Crystal record: Al2SiS (I-42d)

The starting structure is a calculated one from the Alexandria database (agm002788330).

How was it computed?
Structure relaxed by r2SCAN in our DFT code. Also run on that structure: G0W0@PBE (VASP). Relaxed separately: PBEsol (our DFT code) and the machine-learned potential PET-MAD-S 1.6.

Computing times, on virtual CPUs of a shared AMD EPYC server
Method | k-points | One run
r2SCAN (our DFT code) | 6×6×6 | 45 s on 1 CPU
PBEsol (our DFT code) | 6×6×6 | 20 s on 1 CPU
MS2 (GPAW) | 6×6×6 | not given
mBEEF (VASP) | 6×6×6 | not given
HSE06 (our DFT code) | 3×3×3 | 25 s on 1 CPU
DSH (our DFT code) | 3×3×3 | 34 s on 1 CPU
G0W0@PBE (VASP) | 4×4×4 | not given
QSGW (VASP) | 2×2×2 | not given
PET-MAD-S 1.6 | n/a | under 1 s on 1 CPU
One run is the wall time to compute the 8-atom cell from scratch, at fixed geometry with those k-points, plus any analysis of its bands, orbitals and charges, which differs between methods. One run of DSH (our DFT code) leaves out the run for its permittivity.

The G0W0@PBE k-mesh misses a band edge, which was reached by a step of 0.09 eV along the r2SCAN bands. The formation energy's elemental references include the S8 molecule.

Where are the atoms?
data_Al2SiS
_symmetry_space_group_name_H-M 'I-42d'
_symmetry_Int_Tables_number 122
_cell_length_a 5.545
_cell_length_b 5.545
_cell_length_c 11.265
_cell_angle_alpha 90
_cell_angle_beta 90
_cell_angle_gamma 90
loop_
_atom_site_label
_atom_site_fract_x
_atom_site_fract_y
_atom_site_fract_z
Al1 0.25 0.2531 0.375
Si1 0 0 0
S1 0 0 0.5

Al has 2 S at 2.42 and 2 Si at 2.40 Å.

What does the calculation predict?
Property | r2SCAN | G0W0@PBE | PBEsol | PET-MAD-S 1.6
Band gap (eV) | 1.42 | 1.72 | 1.03 | n/a
Formation energy (eV/atom) | −0.453 | n/a | −0.344 | −0.441
Volume per atom (Å³) | 21.65 | n/a | 21.51 | 21.58
Mean static permittivity | 11.8 | n/a | 13.4 | n/a
Bulk modulus (GPa) | n/a | n/a | 69 | 71
Harmonic-mean electron mass (m_e) | 0.341 | n/a | 0.325 | n/a

In r2SCAN the gap is indirect; the valence edge is mainly Si p and Al p. QSGW tends to overestimate gaps. The self-consistent QSGW in the program VASP gives a band gap of 1.98 eV. The cohesive energies that follow leave out zero-point motion and spin-orbit coupling. Auxiliary-field quantum Monte Carlo (AFQMC, in our DFT code with VASP) gives a cohesive energy of 4.19 ± 0.05 eV/atom at the r2SCAN geometry, while PBEsol gives 4.32, r2SCAN gives 4.15, Hartree-Fock gives 2.69 and the RPA on Hartree-Fock's orbitals gives 3.86.

What is known of its stability?
At 0 K, r2SCAN finds no imaginary vibration at the zone centre.